Relaxed structures: Pd9Ag2Sn

In Pd9Ag2Sn, one Sn atom in 4 was replaced by Cd or In. All runs used one cell of 48 atoms, in which the atoms and the lattice relaxed.

Pd9Ag2Sn (P4/mmm), relaxed in r2SCAN (our DFT code):
{"group": "P4/mmm", "cell": {"a": 4.022, "c": 11.59}, "sites": [["Ag", "2h", 0.5, 0.5, 0.3341], ["Pd", "1a", 0, 0, 0], ["Pd", "2e", 0, 0.5, 0.5], ["Pd", "2g", 0, 0, 0.3338], ["Pd", "4i", 0, 0.5, 0.1658], ["Sn", "1c", 0.5, 0.5, 0]]}

Pd9Ag2Sn (P4/mmm), relaxed in PBEsol (our DFT code):
{"group": "P4/mmm", "cell": {"a": 3.975, "c": 11.559}, "sites": [["Ag", "2h", 0.5, 0.5, 0.3346], ["Pd", "1a", 0, 0, 0], ["Pd", "2e", 0, 0.5, 0.5], ["Pd", "2g", 0, 0, 0.3343], ["Pd", "4i", 0, 0.5, 0.167], ["Sn", "1c", 0.5, 0.5, 0]]}

Pd9Ag2Sn (P4/mmm), relaxed in BEEF-vdW (VASP):
{"group": "P4/mmm", "cell": {"a": 4.098, "c": 11.817}, "sites": [["Ag", "2h", 0.5, 0.5, 0.3338], ["Pd", "1a", 0, 0, 0], ["Pd", "2e", 0, 0.5, 0.5], ["Pd", "2g", 0, 0, 0.3334], ["Pd", "4i", 0, 0.5, 0.1652], ["Sn", "1c", 0.5, 0.5, 0]]}

Pd9Ag2Sn (P4/mmm), relaxed in r2SCAN+D3(BJ)-ATM (our DFT code):
{"group": "P4/mmm", "cell": {"a": 4.007, "c": 11.563}, "sites": [["Ag", "2h", 0.5, 0.5, 0.3342], ["Pd", "1a", 0, 0, 0], ["Pd", "2e", 0, 0.5, 0.5], ["Pd", "2g", 0, 0, 0.3339], ["Pd", "4i", 0, 0.5, 0.166], ["Sn", "1c", 0.5, 0.5, 0]]}

Pd9Ag2Sn (P4/mmm), relaxed in HSE06 (our DFT code):
{"group": "P4/mmm", "cell": {"a": 4.042, "c": 11.521}, "sites": [["Ag", "2h", 0.5, 0.5, 0.3335], ["Pd", "1a", 0, 0, 0], ["Pd", "2e", 0, 0.5, 0.5], ["Pd", "2g", 0, 0, 0.3338], ["Pd", "4i", 0, 0.5, 0.1643], ["Sn", "1c", 0.5, 0.5, 0]]}

Cd substituting for Sn in Pd9Ag2Sn (P4/mmm), 1 in 4, relaxed in r2SCAN (our DFT code):
{"group": "I4/mmm", "cell": {"a": 8.006, "c": 23.377}, "sites": [["Ag", "4e", 0, 0, 0.1664], ["Ag", "4e", 0, 0, 0.333], ["Ag", "8g", 0, 0.5, 0.1674], ["Cd", "2a", 0, 0, 0], ["Pd", "8h", 0.2495, 0.2495, 0.5], ["Pd", "16m", 0.2498, 0.2498, 0.167], ["Pd", "16n", 0, 0.2494, 0.25], ["Pd", "16n", 0, 0.2498, 0.4169], ["Pd", "16n", 0, 0.252, 0.0835], ["Sn", "2b", 0, 0, 0.5], ["Sn", "4c", 0, 0.5, 0]]}

Cd substituting for Sn in Pd9Ag2Sn (P4/mmm), 1 in 4, relaxed in PBEsol (our DFT code):
{"group": "I4/mmm", "cell": {"a": 7.923, "c": 23.253}, "sites": [["Ag", "4e", 0, 0, 0.1667], ["Ag", "4e", 0, 0, 0.3328], ["Ag", "8g", 0, 0.5, 0.1675], ["Cd", "2a", 0, 0, 0], ["Pd", "8h", 0.2496, 0.2496, 0.5], ["Pd", "16m", 0.2498, 0.2498, 0.1672], ["Pd", "16n", 0, 0.2496, 0.25], ["Pd", "16n", 0, 0.2499, 0.4163], ["Pd", "16n", 0, 0.2515, 0.084], ["Sn", "2b", 0, 0, 0.5], ["Sn", "4c", 0, 0.5, 0]]}

Cd substituting for Sn in Pd9Ag2Sn (P4/mmm), 1 in 4, relaxed in BEEF-vdW (VASP):
{"group": "I4/mmm", "cell": {"a": 8.159, "c": 23.841}, "sites": [["Ag", "4e", 0, 0, 0.1669], ["Ag", "4e", 0, 0, 0.3338], ["Ag", "8g", 0, 0.5, 0.1673], ["Cd", "2b", 0, 0, 0.5], ["Pd", "8h", 0.2492, 0.2492, 0], ["Pd", "16m", 0.2499, 0.2499, 0.3331], ["Pd", "16n", 0, 0.2494, 0.25], ["Pd", "16n", 0, 0.2497, 0.0829], ["Pd", "16n", 0, 0.2525, 0.4167], ["Sn", "2a", 0, 0, 0], ["Sn", "4c", 0, 0.5, 0]]}

Cd substituting for Sn in Pd9Ag2Sn (P4/mmm), 1 in 4, relaxed in r2SCAN+D3(BJ)-ATM (our DFT code):
{"group": "I4/mmm", "cell": {"a": 7.977, "c": 23.317}, "sites": [["Ag", "4e", 0, 0, 0.167], ["Ag", "4e", 0, 0, 0.3336], ["Ag", "8g", 0, 0.5, 0.1674], ["Cd", "2b", 0, 0, 0.5], ["Pd", "8h", 0.2495, 0.2495, 0], ["Pd", "16m", 0.2498, 0.2498, 0.3329], ["Pd", "16n", 0, 0.2494, 0.25], ["Pd", "16n", 0, 0.2499, 0.0832], ["Pd", "16n", 0, 0.2519, 0.4164], ["Sn", "2a", 0, 0, 0], ["Sn", "4c", 0, 0.5, 0]]}

Cd substituting for Sn in Pd9Ag2Sn (P4/mmm), 1 in 4, relaxed in HSE06 (our DFT code):
{"group": "I4/mmm", "cell": {"a": 8.075, "c": 23.092}, "sites": [["Ag", "4e", 0, 0, 0.1666], ["Ag", "4e", 0, 0, 0.3341], ["Ag", "8g", 0, 0.5, 0.1673], ["Cd", "2b", 0, 0, 0.5], ["Pd", "8h", 0.2497, 0.2497, 0], ["Pd", "16m", 0.2498, 0.2498, 0.3328], ["Pd", "16n", 0, 0.2491, 0.25], ["Pd", "16n", 0, 0.2496, 0.0823], ["Pd", "16n", 0, 0.2533, 0.417], ["Sn", "2a", 0, 0, 0], ["Sn", "4c", 0, 0.5, 0]]}

In substituting for Sn in Pd9Ag2Sn (P4/mmm), 1 in 4, relaxed in r2SCAN (our DFT code):
{"group": "I4/mmm", "cell": {"a": 8.024, "c": 23.287}, "sites": [["Ag", "4e", 0, 0, 0.167], ["Ag", "4e", 0, 0, 0.3333], ["Ag", "8g", 0, 0.5, 0.1673], ["In", "2b", 0, 0, 0.5], ["Pd", "8h", 0.25, 0.25, 0], ["Pd", "16m", 0.2499, 0.2499, 0.333], ["Pd", "16n", 0, 0.2496, 0.25], ["Pd", "16n", 0, 0.2499, 0.083], ["Pd", "16n", 0, 0.2511, 0.4167], ["Sn", "2a", 0, 0, 0], ["Sn", "4c", 0, 0.5, 0]]}

In substituting for Sn in Pd9Ag2Sn (P4/mmm), 1 in 4, relaxed in PBEsol (our DFT code):
{"group": "I4/mmm", "cell": {"a": 7.937, "c": 23.185}, "sites": [["Ag", "4e", 0, 0, 0.1672], ["Ag", "4e", 0, 0, 0.333], ["Ag", "8g", 0, 0.5, 0.1675], ["In", "2b", 0, 0, 0.5], ["Pd", "8h", 0.2498, 0.2498, 0], ["Pd", "16m", 0.2499, 0.2499, 0.3328], ["Pd", "16n", 0, 0.2497, 0.25], ["Pd", "16n", 0, 0.2499, 0.0836], ["Pd", "16n", 0, 0.2509, 0.4162], ["Sn", "2a", 0, 0, 0], ["Sn", "4c", 0, 0.5, 0]]}

In substituting for Sn in Pd9Ag2Sn (P4/mmm), 1 in 4, relaxed in BEEF-vdW (VASP):
{"group": "I4/mmm", "cell": {"a": 8.176, "c": 23.747}, "sites": [["Ag", "4e", 0, 0, 0.1668], ["Ag", "4e", 0, 0, 0.3335], ["Ag", "8g", 0, 0.5, 0.1671], ["In", "2b", 0, 0, 0.5], ["Pd", "8h", 0.2499, 0.2499, 0], ["Pd", "16m", 0.25, 0.25, 0.3332], ["Pd", "16n", 0, 0.2496, 0.25], ["Pd", "16n", 0, 0.2498, 0.0827], ["Pd", "16n", 0, 0.2512, 0.417], ["Sn", "2a", 0, 0, 0], ["Sn", "4c", 0, 0.5, 0]]}

In substituting for Sn in Pd9Ag2Sn (P4/mmm), 1 in 4, relaxed in r2SCAN+D3(BJ)-ATM (our DFT code):
{"group": "I4/mmm", "cell": {"a": 7.996, "c": 23.229}, "sites": [["Ag", "4e", 0, 0, 0.1667], ["Ag", "4e", 0, 0, 0.333], ["Ag", "8g", 0, 0.5, 0.1673], ["In", "2a", 0, 0, 0], ["Pd", "8h", 0.2499, 0.2499, 0.5], ["Pd", "16m", 0.2499, 0.2499, 0.167], ["Pd", "16n", 0, 0.2496, 0.25], ["Pd", "16n", 0, 0.2499, 0.4169], ["Pd", "16n", 0, 0.2511, 0.0833], ["Sn", "2b", 0, 0, 0.5], ["Sn", "4c", 0, 0.5, 0]]}

In substituting for Sn in Pd9Ag2Sn (P4/mmm), 1 in 4, relaxed in HSE06 (our DFT code):
{"group": "I4/mmm", "cell": {"a": 8.076, "c": 23.09}, "sites": [["Ag", "4e", 0, 0, 0.1667], ["Ag", "4e", 0, 0, 0.3337], ["Ag", "8g", 0, 0.5, 0.1671], ["In", "2b", 0, 0, 0.5], ["Pd", "8h", 0.25, 0.25, 0.5], ["Pd", "16m", 0.2499, 0.2499, 0.333], ["Pd", "16n", 0, 0.2495, 0.25], ["Pd", "16n", 0, 0.2497, 0.0822], ["Pd", "16n", 0, 0.2517, 0.4174], ["Sn", "2a", 0, 0, 0], ["Sn", "4c", 0, 0.5, 0]]}
